Relaxed structures: MgIn8Bi6

One point defect at a time was put into MgIn8Bi6: In vacancy (11-fold site); In interstitial. The perfect cell has 30 atoms. Its lattice was held, and the atoms relaxed.

MgIn8Bi6 (R-3), relaxed in r2SCAN+D4:
{"group": "R-3", "cell": {"a": 8.568, "c": 22.497}, "sites": [["Bi", "18f", 0.004, 0.3255, 0.0692], ["In", "6c", 0, 0, 0.3319], ["In", "18f", 0.0039, 0.3285, 0.2099], ["Mg", "3a", 0, 0, 0]]}

A neutral In vacancy (11-fold site) in MgIn8Bi6 (R-3), 30-atom cell, relaxed in r2SCAN:
29
Lattice="-8.6087 0 0 -4.3043 7.4553 0 4.3043 2.4851 -15.0872" pbc="T T T"
In -4.193 7.577 -14.975
In -0.117 4.951 -14.95
Mg -8.55 9.837 -14.869
Bi -2.995 4.924 -13.477
Bi -7.142 7.472 -13.512
Bi 1.563 2.55 -13.43
In -1.4 2.522 -12.414
In -1.431 7.413 -12.409
In 1.545 2.626 -10.391
In -3.094 4.946 -10.41
In -7.115 7.338 -10.448
Bi -1.393 2.522 -9.296
Bi -1.435 7.381 -9.286
Bi -5.847 5.001 -8.949
In -4.289 2.454 -7.611
Mg -0.069 4.97 -7.607
In -4.286 7.504 -7.551
Bi -7.197 2.573 -5.923
Bi -2.753 4.926 -5.927
Bi -7.243 7.41 -5.923
In -5.677 5.01 -4.777
In -10.101 7.493 -4.75
In -1.424 2.403 -4.708
In -2.774 4.901 -2.755
In -7.193 2.548 -2.736
In -7.223 7.434 -2.741
Bi -5.636 5.03 -1.617
Bi -10.144 7.464 -1.602
Bi -1.424 2.394 -1.546

A neutral In vacancy (11-fold site) in MgIn8Bi6 (R-3), 30-atom cell, relaxed in PBEsol:
29
Lattice="-8.6554 0 0 -4.3277 7.4958 0 4.3277 2.4986 -14.3329" pbc="T T T"
In -4.212 7.629 -14.251
In -0.163 4.981 -14.191
Mg -8.598 9.89 -14.196
Bi 1.56 2.584 -12.853
Bi -3.042 4.956 -12.865
Bi -7.177 7.49 -12.94
In -1.422 2.523 -11.83
In -1.441 7.467 -11.835
In -7.159 7.389 -9.893
In 1.531 2.619 -9.826
In -3.048 4.972 -9.815
Bi -1.402 2.507 -8.719
Bi -1.427 7.447 -8.717
Bi -5.85 5.028 -8.452
In -4.316 2.469 -7.227
Mg -0.06 4.994 -7.219
In -4.29 7.522 -7.16
Bi -7.236 2.568 -5.716
Bi -2.803 4.952 -5.727
Bi -7.249 7.459 -5.73
In -5.728 5.023 -4.593
In -10.128 7.521 -4.577
In -1.437 2.435 -4.49
In -2.801 4.942 -2.589
In -7.225 7.506 -2.56
In -7.258 2.535 -2.549
Bi -5.683 5.035 -1.471
Bi -10.166 7.501 -1.455
Bi -1.448 2.455 -1.318

A neutral In interstitial in MgIn8Bi6 (R-3), 30-atom cell, relaxed in r2SCAN:
{"group": "R-3", "cell": {"a": 8.609, "c": 45.261}, "sites": [["Bi", "18f", 0.0015, 0.6722, 0.2154], ["Bi", "18f", 0.0322, 0.5937, 0.3757], ["In", "3a", 0, 0, 0], ["In", "6c", 0, 0, 0.0794], ["In", "6c", 0, 0, 0.4164], ["In", "18f", 0.0009, 0.6648, 0.8114], ["In", "18f", 0.0242, 0.7862, 0.6412], ["Mg", "6c", 0, 0, 0.2461]]}

A neutral In interstitial in MgIn8Bi6 (R-3), 30-atom cell, relaxed in PBEsol:
{"group": "R-3", "cell": {"a": 8.655, "c": 42.999}, "sites": [["Bi", "18f", 0.0013, 0.3407, 0.7829], ["Bi", "18f", 0.0439, 0.6086, 0.3781], ["In", "3a", 0, 0, 0], ["In", "6c", 0, 0, 0.0784], ["In", "6c", 0, 0, 0.416], ["In", "18f", 0.0027, 0.3277, 0.1895], ["In", "18f", 0.028, 0.778, 0.6403], ["Mg", "6c", 0, 0, 0.2392]]}

A neutral In interstitial in MgIn8Bi6 (R-3), 30-atom cell, relaxed in r2SCAN+D4:
{"group": "R-3", "cell": {"a": 8.568, "c": 44.994}, "sites": [["Bi", "18f", 0.0015, 0.671, 0.2158], ["Bi", "18f", 0.0325, 0.5935, 0.376], ["In", "3a", 0, 0, 0], ["In", "6c", 0, 0, 0.0793], ["In", "6c", 0, 0, 0.4163], ["In", "18f", 0.0008, 0.6657, 0.8115], ["In", "18f", 0.0241, 0.7865, 0.6413], ["Mg", "6c", 0, 0, 0.2456]]}
